Monoclinic Hf6Si2BC from first principles

This crystal was built from Zr3SiC (Cmcm) by making a 1 + 1 superlattice of C and B (001) planes (on the ordered crystal's own axes), then replacing Zr by Hf.

How was it computed?
VASP relaxed the cell in r2SCAN, with PBE PAW potentials (B, C, Si, Hf_pv), a 520 eV cutoff, Gaussian smearing of 0.1 eV. A copy was also relaxed with PBEsol (GPAW) and the machine-learned potential PET-OMat-S.

Computing times, on virtual CPUs of a shared Intel Xeon server
Method | k-points | One run
r2SCAN (VASP) | 9×9×3 | not given
r2SCAN (GPAW) | 9×9×3 | 4.9 min on 8 CPUs
PBEsol (GPAW) | 9×9×3 | 2.1 min on 8 CPUs
SCAN (VASP) | 9×9×3 | not given
TM (VASP) | 9×9×3 | not given
PET-OMat-S | n/a | under 1 s on 1 CPU
One run is the wall time to compute the 10-atom cell from scratch, at fixed geometry with those k-points, plus any analysis of its bands, orbitals and charges, which differs between methods.

The formation energy's elemental references include diamond-cubic C. The density of states is a broadened average over interpolated bands, and can be 20% or more from the value at the Fermi level itself.

Where are the atoms?
{"space_group": "C2/m (No. 12)", "abc_angstrom": [10.959, 3.477, 8.788], "angles": [90, 90.17, 90], "sites": [["B", "2a", 0, 0, 0], ["C", "2c", 0, 0, 0.5], ["Si", "4i", 0.2488, 0, 0.7456], ["Hf", "4i", 0.0567, 0, 0.2542], ["Hf", "4i", 0.3641, 0, 0.054], ["Hf", "4i", 0.3681, 0, 0.4522]]}

What does the calculation predict?
Property | Method and value
Formation energy (eV/atom) | r2SCAN gives −0.788, PBEsol gives −0.747, PET-OMat-S gives −0.725
Volume per atom (Å³) | r2SCAN gives 16.74, PBEsol gives 16.56, PET-OMat-S gives 16.88
Bulk modulus (GPa) | PET-OMat-S gives 155
Density of states at E_F (states/eV per atom) | r2SCAN gives 0.48, PBEsol gives 0.55

It has no band gap in r2SCAN, and the states at the Fermi level are mainly Hf d.

What is known of its stability?
At 0 K, PET-OMat-S finds no imaginary vibration in a supercell of 80 atoms.